Relaxed structures: WMoC2

In WMoC2, one C atom in 16 (next to 4 Mo and 2 W) was replaced by Si, S or Se. All runs used one cell of 32 atoms, in which the atoms and the lattice relaxed.

WMoC2 (Imm2), relaxed in r2SCAN:
{"group": "Imm2", "cell": {"a": 2.911, "b": 11.307, "c": 5.043}, "sites": [["C", "2a", 0, 0, 0.664], ["C", "2b", 0, 0.5, 0.6691], ["C", "4d", 0, 0.25, 0.6668], ["Mo", "4d", 0, 0.1247, 0.0008], ["W", "4d", 0, 0.3747, 0.9992]]}

WMoC2 (Imm2), relaxed in PBEsol:
{"group": "Imm2", "cell": {"a": 2.895, "b": 11.266, "c": 5.015}, "sites": [["C", "2a", 0, 0, 0.3316], ["C", "2b", 0, 0.5, 0.3353], ["C", "4d", 0, 0.2499, 0.3332], ["Mo", "4d", 0, 0.3753, 0.9993], ["W", "4d", 0, 0.1253, 0.0007]]}

WMoC2 (Imm2), relaxed in HSE06:
{"group": "Imm2", "cell": {"a": 2.894, "b": 11.261, "c": 5.011}, "sites": [["C", "2a", 0, 0, 0.6649], ["C", "2b", 0, 0.5, 0.6682], ["C", "4d", 0, 0.2502, 0.6667], ["Mo", "4d", 0, 0.1246, 0.0008], ["W", "4d", 0, 0.3746, 0.9992]]}

WMoC2 (Imm2), relaxed in HSE03:
{"group": "Imm2", "cell": {"a": 2.896, "b": 11.263, "c": 5.015}, "sites": [["C", "2a", 0, 0, 0.3351], ["C", "2b", 0, 0.5, 0.3318], ["C", "4d", 0, 0.2502, 0.3333], ["Mo", "4d", 0, 0.1246, 0.9992], ["W", "4d", 0, 0.3746, 0.0008]]}

Si substituting for C (next to 4 Mo and 2 W) in WMoC2 (Imm2), 1 in 16, relaxed in r2SCAN:
{"group": "Fmm2", "cell": {"a": 5.873, "b": 22.871, "c": 10.174}, "sites": [["C", "4a", 0, 0, 0.1669], ["C", "8b", 0.25, 0.25, 0.4152], ["C", "8c", 0, 0.1262, 0.6664], ["C", "8c", 0, 0.1272, 0.1645], ["C", "8c", 0, 0.25, 0.168], ["C", "8d", 0.2474, 0, 0.4173], ["C", "16e", 0.2474, 0.127, 0.9173], ["Mo", "8c", 0, 0.1884, 0.9993], ["Mo", "8c", 0, 0.1885, 0.5001], ["Mo", "16e", 0.2387, 0.0657, 0.2531], ["Si", "4a", 0, 0, 0.6695], ["W", "8c", 0, 0.063, 0.0003], ["W", "8c", 0, 0.0657, 0.4932], ["W", "16e", 0.2489, 0.1882, 0.75]]}

Si substituting for C (next to 4 Mo and 2 W) in WMoC2 (Imm2), 1 in 16, relaxed in PBEsol:
{"group": "Fmm2", "cell": {"a": 5.839, "b": 22.796, "c": 10.111}, "sites": [["C", "4a", 0, 0, 0.6671], ["C", "8b", 0.25, 0.25, 0.4155], ["C", "8c", 0, 0.126, 0.1664], ["C", "8c", 0, 0.1272, 0.6645], ["C", "8c", 0, 0.25, 0.6676], ["C", "8d", 0.2475, 0, 0.917], ["C", "16e", 0.2473, 0.1272, 0.4174], ["Mo", "8c", 0, 0.1884, 0.4993], ["Mo", "8c", 0, 0.1885, 0.0001], ["Mo", "16e", 0.2384, 0.0658, 0.7532], ["Si", "4a", 0, 0, 0.1698], ["W", "8c", 0, 0.063, 0.5002], ["W", "8c", 0, 0.0659, 0.9932], ["W", "16e", 0.249, 0.1883, 0.2499]]}

Si substituting for C (next to 4 Mo and 2 W) in WMoC2 (Imm2), 1 in 16, relaxed in HSE06:
{"group": "Fmm2", "cell": {"a": 5.839, "b": 22.77, "c": 10.107}, "sites": [["C", "4a", 0, 0, 0.8324], ["C", "8b", 0.25, 0.25, 0.0844], ["C", "8c", 0, 0.126, 0.3336], ["C", "8c", 0, 0.1271, 0.8355], ["C", "8c", 0, 0.25, 0.8325], ["C", "8d", 0.2471, 0, 0.5833], ["C", "16e", 0.2475, 0.1271, 0.0826], ["Mo", "8c", 0, 0.1884, 0.0007], ["Mo", "8c", 0, 0.1885, 0.4999], ["Mo", "16e", 0.2387, 0.0657, 0.7469], ["Si", "4a", 0, 0, 0.3298], ["W", "8c", 0, 0.063, 0.9998], ["W", "8c", 0, 0.0657, 0.5067], ["W", "16e", 0.2489, 0.1882, 0.2501]]}

S substituting for C (next to 4 Mo and 2 W) in WMoC2 (Imm2), 1 in 16, relaxed in r2SCAN:
{"group": "Fmm2", "cell": {"a": 5.866, "b": 22.797, "c": 10.157}, "sites": [["C", "4a", 0, 0, 0.6669], ["C", "8b", 0.25, 0.25, 0.4153], ["C", "8c", 0, 0.1258, 0.1665], ["C", "8c", 0, 0.1262, 0.6657], ["C", "8c", 0, 0.25, 0.6678], ["C", "8d", 0.2473, 0, 0.9175], ["C", "16e", 0.2487, 0.1261, 0.417], ["Mo", "8c", 0, 0.1882, 0.4994], ["Mo", "8c", 0, 0.1883, 0.9998], ["Mo", "16e", 0.241, 0.065, 0.7525], ["S", "4a", 0, 0, 0.1679], ["W", "8c", 0, 0.063, 0.5004], ["W", "8c", 0, 0.0654, 0.9944], ["W", "16e", 0.2494, 0.188, 0.2501]]}

S substituting for C (next to 4 Mo and 2 W) in WMoC2 (Imm2), 1 in 16, relaxed in PBEsol:
{"group": "Fmm2", "cell": {"a": 5.832, "b": 22.715, "c": 10.097}, "sites": [["C", "4a", 0, 0, 0.6671], ["C", "8b", 0.25, 0.25, 0.4157], ["C", "8c", 0, 0.1257, 0.1665], ["C", "8c", 0, 0.1262, 0.6655], ["C", "8c", 0, 0.25, 0.1675], ["C", "8d", 0.2474, 0, 0.9172], ["C", "16e", 0.2485, 0.1263, 0.4171], ["Mo", "8c", 0, 0.1883, 0.4995], ["Mo", "8c", 0, 0.1883, 0.9998], ["Mo", "16e", 0.241, 0.065, 0.7524], ["S", "4a", 0, 0, 0.1683], ["W", "8c", 0, 0.063, 0.5004], ["W", "8c", 0, 0.0654, 0.9945], ["W", "16e", 0.2494, 0.188, 0.2501]]}

S substituting for C (next to 4 Mo and 2 W) in WMoC2 (Imm2), 1 in 16, relaxed in HSE06:
{"group": "Fmm2", "cell": {"a": 5.831, "b": 22.683, "c": 10.093}, "sites": [["C", "4a", 0, 0, 0.6675], ["C", "8b", 0.25, 0.25, 0.4158], ["C", "8c", 0, 0.1256, 0.1665], ["C", "8c", 0, 0.1261, 0.6657], ["C", "8c", 0, 0.25, 0.6673], ["C", "8d", 0.2472, 0, 0.917], ["C", "16e", 0.2487, 0.1262, 0.417], ["Mo", "8c", 0, 0.1882, 0.4994], ["Mo", "8c", 0, 0.1883, 0.9998], ["Mo", "16e", 0.2411, 0.065, 0.7524], ["S", "4a", 0, 0, 0.1684], ["W", "8c", 0, 0.063, 0.5004], ["W", "8c", 0, 0.0654, 0.9945], ["W", "16e", 0.2494, 0.188, 0.2501]]}

Se substituting for C (next to 4 Mo and 2 W) in WMoC2 (Imm2), 1 in 16, relaxed in r2SCAN:
{"group": "Fmm2", "cell": {"a": 5.886, "b": 22.913, "c": 10.193}, "sites": [["C", "4a", 0, 0, 0.6673], ["C", "8b", 0.25, 0.25, 0.4153], ["C", "8c", 0, 0.1265, 0.1664], ["C", "8c", 0, 0.127, 0.6653], ["C", "8c", 0, 0.25, 0.6677], ["C", "8d", 0.2465, 0, 0.9173], ["C", "16e", 0.2482, 0.1269, 0.4172], ["Mo", "8c", 0, 0.1885, 0.4993], ["Mo", "8c", 0, 0.1887, 0], ["Mo", "16e", 0.2365, 0.0666, 0.7539], ["Se", "4a", 0, 0, 0.1685], ["W", "8c", 0, 0.0631, 0.5004], ["W", "8c", 0, 0.0669, 0.9915], ["W", "16e", 0.249, 0.1884, 0.25]]}

Se substituting for C (next to 4 Mo and 2 W) in WMoC2 (Imm2), 1 in 16, relaxed in PBEsol:
{"group": "Fmm2", "cell": {"a": 5.851, "b": 22.832, "c": 10.131}, "sites": [["C", "4a", 0, 0, 0.6675], ["C", "8b", 0.25, 0.25, 0.4157], ["C", "8c", 0, 0.1264, 0.1664], ["C", "8c", 0, 0.1271, 0.665], ["C", "8c", 0, 0.25, 0.6674], ["C", "8d", 0.2465, 0, 0.9171], ["C", "16e", 0.2479, 0.1271, 0.4173], ["Mo", "8c", 0, 0.1886, 0.4994], ["Mo", "8c", 0, 0.1887, 0], ["Mo", "16e", 0.2365, 0.0666, 0.7539], ["Se", "4a", 0, 0, 0.1688], ["W", "8c", 0, 0.0631, 0.5003], ["W", "8c", 0, 0.0669, 0.9916], ["W", "16e", 0.2491, 0.1884, 0.25]]}

Se substituting for C (next to 4 Mo and 2 W) in WMoC2 (Imm2), 1 in 16, relaxed in HSE06:
{"group": "Fmm2", "cell": {"a": 5.851, "b": 22.797, "c": 10.127}, "sites": [["C", "4a", 0, 0, 0.6679], ["C", "8b", 0.25, 0.25, 0.4158], ["C", "8c", 0, 0.1263, 0.1664], ["C", "8c", 0, 0.1269, 0.6652], ["C", "8c", 0, 0.25, 0.6673], ["C", "8d", 0.2462, 0, 0.9168], ["C", "16e", 0.2482, 0.127, 0.4172], ["Mo", "8c", 0, 0.1885, 0.4993], ["Mo", "8c", 0, 0.1887, 0.9999], ["Mo", "16e", 0.2368, 0.0665, 0.7538], ["Se", "4a", 0, 0, 0.1689], ["W", "8c", 0, 0.0631, 0.5003], ["W", "8c", 0, 0.0669, 0.9918], ["W", "16e", 0.2491, 0.1884, 0.25]]}

Se substituting for C (next to 4 Mo and 2 W) in WMoC2 (Imm2), 1 in 16, relaxed in HSE03:
{"group": "Fmm2", "cell": {"a": 5.854, "b": 22.81, "c": 10.134}, "sites": [["C", "4a", 0, 0, 0.6678], ["C", "8b", 0.25, 0.25, 0.4158], ["C", "8c", 0, 0.1263, 0.1664], ["C", "8c", 0, 0.1269, 0.6652], ["C", "8c", 0, 0.25, 0.6673], ["C", "8d", 0.2463, 0, 0.9169], ["C", "16e", 0.2482, 0.127, 0.4172], ["Mo", "8c", 0, 0.1885, 0.4993], ["Mo", "8c", 0, 0.1887, 0], ["Mo", "16e", 0.2367, 0.0666, 0.7538], ["Se", "4a", 0, 0, 0.1689], ["W", "8c", 0, 0.0631, 0.5003], ["W", "8c", 0, 0.0669, 0.9917], ["W", "16e", 0.2491, 0.1884, 0.25]]}
